Trigonal PdAgNiSn2 from first principles

This crystal was modelled from PdAuNiSn2 (P3m1; itself made from Pd2AuSn2 by substitution) by replacing Au by Ag.

How was it computed?
Structure relaxed by r2SCAN in our DFT code. Relaxed separately: the hybrid HSE06 (our DFT code) and PBEsol (our DFT code).

Computing times, on virtual CPUs of a shared AMD EPYC server
Method | k-points | One run
r2SCAN (our DFT code) | 9×9×7 | 67 s on 1 CPU
PBEsol (our DFT code) | 9×9×7 | 46 s on 1 CPU
r2SCAN (our DFT code, second run) | 9×9×7 | 2.1 min on 1 CPU
rMS-RPBEl (VASP) | 9×9×7 | not given
HSE06 (our DFT code) | 7×7×6 | 71 s on 4 CPUs
HISS (our DFT code) | 7×7×6 | 66 s on 4 CPUs
RPA@r2SCAN (VASP) | n/a | not given
One run is the wall time to compute the 5-atom cell from scratch, at fixed geometry with those k-points, plus any analysis of its bands, orbitals and charges, which differs between methods. The RPA's time for a cell covers about twenty starts of its program, on the primitive cell and several k-meshes, which count as one run.

The properties listed below are for a state with no moment on Ni. HSE06 tends to make a metal's bands too wide and its moments too large, so a GGA is often nearer to measurement. The density of states is a broadened average over interpolated bands, and can be 20% or more from the value at the Fermi level itself.

Where are the atoms?
The crystal is trigonal (P3m1). Its primitive cell in POSCAR format:
PdAgNiSn2
1.0
2.1842 0 3.7832
-4.3684 0 0
0 -5.545 0
Ni Pd Sn Ag
1 1 2 1
Direct
0.6667 0.3333 0.5109
0 0 0.7839
0 0 0.28
0.3333 0.6667 0.6507
0.6667 0.3333 0.0245

What does the calculation predict?
Property | r2SCAN | HSE06 | PBEsol
Formation energy (eV/atom) | −0.184 | −0.296 | −0.256
Volume per atom (Å³) | 18.33 | 18.30 | 17.99
Bulk modulus (GPa) | n/a | 111 | 119
Density of states at E_F (states/eV per atom) | 0.32 | 0.25 | 0.34
Shear modulus (GPa) | n/a | n/a | 35
Debye temperature from elasticity (K) | n/a | n/a | 248

It has no band gap in r2SCAN, and the states at the Fermi level are mainly Sn p and Ni d. It has none in HSE06 or HISS either.

What is known of its stability?
At 0 K, r2SCAN finds no imaginary vibration at the zone centre, though the machine-learned potential SevenNet-0 finds almost no stiffness against one strain. The RPA's numerical error is about 5 meV per atom in a crystal with a clear gap and 15 in one without, or at times three times that, so it doesn't resolve smaller differences. Its formation energies count from magnetic elements whose own energies can be 0.1 to 0.2 eV per atom off. In RPA@r2SCAN (VASP), at the r2SCAN geometry, this crystal's formation energy from the elements is −0.237 eV/atom.